Li5Sn2Mn5O12 (C2)

The starting structure is Materials Project mp-771140.

VASP relaxed the atoms and the lattice in PBE+U, with PBE PAW potentials (Li_sv, O, Mn_pv, Sn_d), a 520 eV cutoff, Gaussian smearing of 0.05 eV, U = 3.9 eV on Mn d and 5×5×2 k-points along the computed cell's own vectors. r2SCAN was run once at that geometry, with no U, from the same starting spins. The spins are collinear and spin–orbit coupling is left out, so no moment has an orbital part. An atom's moment is the part within a sphere round it, so the atoms' moments needn't add up to the cell's. In a test, such moments on V to Ni lay typically 0.2 to 0.4 μB from measured ordered moments. In a test, a search of spin orders like the one below ended with antiparallel spins for three in four known antiferromagnets, and with parallel ones for seven in eight ferromagnets.

Computing times, on virtual CPUs of a shared Intel Xeon server
Method | k-points | Work | Runs | Total CPU time
PBE+U (VASP) | 5×5×2 | 1 cell of 24 atoms, relaxed | 4 | 1.7 h
r2SCAN (VASP) | 5×5×2 | 1 cell of 24 atoms, fixed geometry | 1 | 65 min
A total includes any relaxation, mostly from another method's geometry, and further runs for band edges, spin states, other properties or references, whose cells and meshes can differ.

The PBE+U formation energy is against the pure elements, each relaxed by the same method but with no U on Mn. It includes the fitted corrections of Wang et al. (2021) that the Materials Project uses: −0.687 eV for each O and −1.668 eV for each Mn. In a test on known compounds, such values lay typically 0.05 eV per atom from measured enthalpies, and over 0.18 in one case of ten. It doesn't show whether the crystal is stable against other compounds.

The crystal is monoclinic, C2 (No. 5), with a = 5.393 Å, b = 9.337 Å, c = 10.297 Å, β = 100.7°. These and the sites are of the conventional cell, and the computed one has 24 atoms.

Element | Site | Position | Spin moment in PBE+U (μB) | Spin moment in r2SCAN (μB)
Li | 4c | 0.2491, 0.0704, 0.2497 | 0.00 | 0.00
Li | 4c | 0.2560, 0.4097, 0.2533 | 0.00 | 0.00
Li | 2b | 0, 0.0899, 1/2 | 0.00 | 0.00
O | 4c | 0.1147, 0.9108, 0.3729 | 0.06 | 0.10
O | 4c | 0.3623, 0.2458, 0.1208 | 0.07 | 0.11
O | 4c | 0.1042, 0.5897, 0.3859 | −0.02 | 0.01
O | 4c | 0.1184, 0.4051, 0.8785 | 0.07 | 0.11
O | 4c | 0.1249, 0.2731, 0.3899 | −0.01 | 0.04
O | 4c | 0.1155, 0.0898, 0.8761 | 0.07 | 0.10
Mn | 2a | 0, 0.9146, 0 | 4.60 | 4.51
Mn | 4c | 0.2453, 0.2450, 0.7435 | 4.58 | 4.48
Mn | 2a | 0, 0.5785, 0 | 4.60 | 4.51
Mn | 2b | 0, 0.4296, 1/2 | 4.07 | 3.98
Sn | 2b | 0, 0.7614, 1/2 | 0.03 | 0.03
Sn | 2a | 0, 0.2470, 0 | 0.03 | 0.03

Property | Method and value
Net spin moment of the 24-atom cell | PBE+U gives 24.00 μB, r2SCAN gives 24.00 μB
Formation energy | PBE+U gives −2.114 eV/atom
Volume | PBE+U gives 10.61 Å³ per atom

In PBE+U the state given has parallel spins, and a gap at the computed k-points. Its spins started with sizes of 5 μB on Mn. The crystal was first relaxed from a start with parallel spins, and two other patterns of signs were then tried at that geometry. The first state is the one given. The nearest other had antiparallel spins that don't cancel, with a net moment of 6.00 μB for this cell, and lay 8 meV per atom of Mn above it. So small a difference leaves the true order open. The relaxation kept the symmetry of the atoms and their starting spins. Any distortions of under 0.02 Å were then averaged out.